Trigonal SrAgCu2Sb2 from first principles

The starting structure is a calculated one from the Open Quantum Materials Database.

Our DFT code relaxed the cell in r2SCAN, with our DFT code's soft PAW datasets, plane waves to 500 eV, Gaussian smearing of 0.1 eV. That geometry also served for the hybrid HISS (our DFT code). A copy was also relaxed with PBEsol (our DFT code) and the machine-learned potential PET-MAD-S 1.6.

Computing times, on virtual CPUs of a shared AMD EPYC server
Method | k-points | One run
r2SCAN (our DFT code) | 10×10×5 | 54 s on 1 CPU
r2SCAN (VASP) | 10×10×5 | not given
PBEsol (our DFT code) | 10×10×5 | 36 s on 1 CPU
r2SCAN+SOC (our DFT code) | 10×10×5 | 2.1 min on 2 CPUs
HSE06 (our DFT code) | 10×10×5 | 1.7 min on 8 CPUs
HISS (our DFT code) | 10×10×5 | 50 s on 8 CPUs
PET-MAD-S 1.6 | n/a | under 1 s on 1 CPU
One run is the wall time to compute the 6-atom cell from scratch, at fixed geometry with those k-points, plus any analysis of its bands, orbitals and charges, which differs between methods.

HISS tends to make a metal's bands too wide and its moments too large, so a GGA is often nearer to measurement. HISS is a doubly range-separated hybrid on PBE, with exact exchange only at middle range. The density of states is a broadened average over interpolated bands, and can be 20% or more from the value at the Fermi level itself.

The crystal is trigonal (P-3m1). Its primitive cell in fractional coordinates:
a, b, c = 4.412, 4.412, 7.884 Å; α, β, γ = 90°, 90°, 120°
Cu 0.3333 0.6667 0.3683
Cu 0.6667 0.3333 0.6317
Sr 0 0 0
Ag 0 0 0.5
Sb 0.3333 0.6667 0.728
Sb 0.6667 0.3333 0.272

Property | Method and value
Formation energy (eV/atom) | r2SCAN gives −0.353, PBEsol gives −0.308, PET-MAD-S 1.6 gives −0.352
Volume per atom (Å³) | r2SCAN gives 22.15, PBEsol gives 21.33, PET-MAD-S 1.6 gives 22.12
Bulk modulus (GPa) | PBEsol gives 64, PET-MAD-S 1.6 gives 61
Density of states at E_F (states/eV per atom) | r2SCAN gives 0.45, PBEsol gives 0.45, HISS gives 0.38
Shear modulus (GPa) | PBEsol gives 17, PET-MAD-S 1.6 gives 15
Debye temperature from elasticity (K) | PBEsol gives 184, PET-MAD-S 1.6 gives 177
Highest phonon at Γ (cm⁻¹) | PBEsol gives 176, PET-MAD-S 1.6 gives 169

It has no band gap in r2SCAN. It has none in HSE06 or HISS either.

At 0 K, PBEsol finds no imaginary vibration at the zone centre.